Relaxed structures: MgS

The crystal structure of MgS was changed from P63mc to NiAs type, wurtzite or R3m. The composition was held, and the atoms and the lattice relaxed within each structure's symmetry.

MgS (R3m), relaxed in PBEsol:
{"group": "R3m", "cell": {"a": 4.007, "c": 48.684}, "sites": [["Mg", "3a", 0, 0, 0.0003], ["Mg", "3a", 0, 0, 0.1336], ["Mg", "3a", 0, 0, 0.2668], ["Mg", "3a", 0, 0, 0.5333], ["Mg", "3a", 0, 0, 0.7334], ["S", "3a", 0, 0, 0.0832], ["S", "3a", 0, 0, 0.2165], ["S", "3a", 0, 0, 0.4831], ["S", "3a", 0, 0, 0.6832], ["S", "3a", 0, 0, 0.95]]}
